Relaxed structures: CuRhO2

Biaxial strain was applied to CuRhO2 in the (0001) plane. Positive strain is tensile. The atoms and the rest of the lattice relaxed, so that the only stress is the imposed one.

CuRhO2 (R-3m), +1.2% biaxial strain in the (0001) plane, relaxed in PBE (VASP):
{"group": "R-3m", "cell": {"a": 3.16, "c": 17.0}, "sites": [["Cu", "3a", 0, 0, 0], ["O", "6c", 0, 0, 0.1088], ["Rh", "3b", 0, 0, 0.5]]}

CuRhO2 (R-3m), +2.4% biaxial strain in the (0001) plane, relaxed in PBE (VASP):
{"group": "R-3m", "cell": {"a": 3.197, "c": 16.849}, "sites": [["Cu", "3a", 0, 0, 0], ["O", "6c", 0, 0, 0.1096], ["Rh", "3b", 0, 0, 0.5]]}

CuRhO2 (R-3m), +3.6% biaxial strain in the (0001) plane, relaxed in PBE (VASP):
{"group": "R-3m", "cell": {"a": 3.235, "c": 16.702}, "sites": [["Cu", "3a", 0, 0, 0], ["O", "6c", 0, 0, 0.1103], ["Rh", "3b", 0, 0, 0.5]]}

CuRhO2 (R-3m), +3.6% biaxial strain in the (0001) plane, other dimensions held, relaxed in PBE (VASP):
{"group": "R-3m", "cell": {"a": 3.235, "c": 17.154}, "sites": [["Cu", "3a", 0, 0, 0], ["O", "6c", 0, 0, 0.1095], ["Rh", "3b", 0, 0, 0.5]]}
